Relaxed structures: CsRb2Ag3Bi2

One point defect at a time was put into CsRb2Ag3Bi2: Rb vacancy; H interstitial. The perfect cell has 32 atoms. Its lattice was held, and the atoms relaxed.

CsRb2Ag3Bi2 (R-3m), relaxed in r2SCAN:
{"group": "R-3m", "cell": {"a": 6.52, "c": 23.538}, "sites": [["Ag", "9d", 0, 0.5, 0.5], ["Bi", "6c", 0, 0, 0.2542], ["Cs", "3a", 0, 0, 0], ["Rb", "6c", 0, 0, 0.4155]]}

A neutral Rb vacancy in CsRb2Ag3Bi2 (R-3m), 32-atom cell, relaxed in r2SCAN:
{"group": "R3m", "cell": {"a": 13.041, "c": 23.538}, "sites": [["Ag", "9b", 0.0957, 0.1915, 0.1696], ["Ag", "9b", 0.1652, 0.0826, 0.834], ["Ag", "18c", 0.0093, 0.2651, 0.4998], ["Bi", "3a", 0, 0, 0.2436], ["Bi", "3a", 0, 0, 0.7454], ["Bi", "9b", 0.1685, 0.3371, 0.5904], ["Bi", "9b", 0.1758, 0.3517, 0.0801], ["Cs", "3a", 0, 0, 0.0038], ["Cs", "9b", 0.0089, 0.5044, 0.0036], ["Rb", "3a", 0, 0, 0.5513], ["Rb", "9b", 0.1675, 0.335, 0.9196], ["Rb", "9b", 0.1678, 0.3355, 0.7496]]}

A neutral Rb vacancy in CsRb2Ag3Bi2 (R-3m), 32-atom cell, relaxed in PBEsol:
{"group": "R3m", "cell": {"a": 12.812, "c": 23.208}, "sites": [["Ag", "9b", 0.0965, 0.193, 0.1693], ["Ag", "9b", 0.1642, 0.0821, 0.8346], ["Ag", "18c", 0.0112, 0.2656, 0.4995], ["Bi", "3a", 0, 0, 0.2439], ["Bi", "3a", 0, 0, 0.7446], ["Bi", "9b", 0.1685, 0.337, 0.5921], ["Bi", "9b", 0.1773, 0.3547, 0.079], ["Cs", "3a", 0, 0, 0.0038], ["Cs", "9b", 0.008, 0.504, 0.0031], ["Rb", "3a", 0, 0, 0.5508], ["Rb", "9b", 0.1677, 0.3353, 0.9192], ["Rb", "9b", 0.1682, 0.3365, 0.7504]]}

A neutral H interstitial in CsRb2Ag3Bi2 (R-3m), 32-atom cell, relaxed in r2SCAN:
33
Lattice="-6.5203 -3.7645 7.8459 6.5203 -3.7645 7.8459 0 7.529 7.8459" pbc="T T T"
Ag -1.571 0.949 3.828
Rb -3.204 -1.882 5.832
Rb 3.347 -1.832 5.757
Rb 0.019 3.775 5.828
Bi 0.05 -0.003 5.898
Bi -3.27 -1.866 9.592
Bi 3.324 -1.845 9.611
Bi 0.007 3.768 9.61
Rb 0.036 0.006 9.706
H -1.098 -4.399 10.764
Ag -1.591 -2.852 11.614
Ag -4.881 -2.801 11.671
Ag -3.182 -0.099 11.742
Ag 3.296 0.047 11.674
Ag -1.614 2.832 11.672
Ag 1.645 2.857 11.681
Ag 0.037 5.643 11.681
Ag 1.809 -2.72 11.782
Rb 0.028 0.049 13.677
Bi -3.258 1.883 13.705
Bi 3.283 1.927 13.744
Bi 0.108 -3.702 13.763
Cs -3.213 -1.883 15.583
Cs 3.314 -1.851 15.599
Cs 0.017 3.774 15.658
Bi 0.009 -0.017 17.438
Rb -3.293 1.863 17.458
Rb 0.049 -3.736 17.564
Rb 3.283 1.91 17.552
Ag -1.606 -0.944 19.517
Ag -0.005 1.931 19.46
Ag 1.583 -0.824 19.588
Cs 0.023 0.041 23.429

A neutral H interstitial in CsRb2Ag3Bi2 (R-3m), 32-atom cell, relaxed in PBEsol:
33
Lattice="-6.4058 -3.6984 7.736 6.4058 -3.6984 7.736 0 7.3968 7.736" pbc="T T T"
Ag -1.539 0.932 3.774
Rb -3.146 -1.851 5.737
Rb 3.284 -1.802 5.672
Rb 0.014 3.707 5.738
Bi 0.048 -0.004 5.845
Bi -3.21 -1.851 9.427
Bi 3.266 -1.813 9.453
Bi 0.004 3.701 9.45
Rb 0.033 0.002 9.584
H -1.034 -4.296 10.592
Ag -4.795 -2.76 11.507
Ag -1.564 -2.79 11.466
Ag 3.24 0.051 11.51
Ag -1.592 2.779 11.504
Ag 1.618 2.807 11.517
Ag 0.037 5.545 11.517
Ag 1.777 -2.672 11.619
Ag -3.123 -0.116 11.579
Rb 0.026 0.05 13.473
Bi -3.211 1.845 13.529
Bi 0.101 -3.64 13.597
Bi 3.224 1.893 13.581
Cs -3.155 -1.853 15.364
Cs 3.253 -1.82 15.381
Cs 0.019 3.709 15.418
Bi -0.005 -0.005 17.163
Rb -3.237 1.829 17.226
Rb 0.057 -3.666 17.34
Rb 3.222 1.877 17.32
Ag -1.585 -0.924 19.243
Ag 0.005 1.89 19.202
Ag 1.541 -0.797 19.315
Cs 0.021 0.043 23.1
